Crystal record: LuCoMnSi2 (I-4m2)

LuCoMnSi2 was derived from PrCoMnSi2 (I-4m2; itself made from PrFe2Ge2 by substitution) by replacing Pr by Lu.

PBEsol: plane-wave DFT (VASP), gave the structure
SevenNet-0: machine-learned potential, relaxed for itself
LAK: meta-GGA DFT (VASP), at the PBEsol geometry

Computing times, on virtual CPUs of a shared server
Method | k-points | One run
PBEsol (VASP) | 9×9×9 | 95 s on 6 CPUs
LAK (VASP) | 9×9×9 | 6.6 min on 4 CPUs
SevenNet-0 | n/a | under 1 s on 1 CPU
One run is the wall time to compute the 5-atom cell from scratch, at fixed geometry with those k-points, plus any analysis of its bands, orbitals and charges, which differs between methods.

The density of states is a broadened average over interpolated bands, and can be 20% or more from the value at the Fermi level itself. The formation energy's elemental references include antiferromagnetic fcc Mn. The spins were started parallel, and another order may lie lower.

The crystal is tetragonal, I-4m2 (No. 119), with a = 3.869 Å, c = 9.505 Å. Its sites are Si 4e (0, 0, 0.372); Mn 2d (1/2, 0, 1/4); Co 2c (0, 1/2, 1/4); Lu 2a (0, 0, 0).

At 0 K, SevenNet-0 finds no imaginary vibration in a supercell of 40 atoms.

Property | Method and value
Formation energy (eV/atom) | PBEsol gives −0.742, SevenNet-0 gives −0.732
Spin moment per atom (μB) | PBEsol gives 0.23, LAK gives 0.69
Volume per atom (Å³) | PBEsol gives 14.23, SevenNet-0 gives 14.76
Bulk modulus (GPa) | SevenNet-0 gives 146
Density of states at E_F (states/eV per atom) | PBEsol gives 0.94, LAK gives 0.43

It has no band gap in PBEsol, and the states at the Fermi level are mainly Mn d and Co d.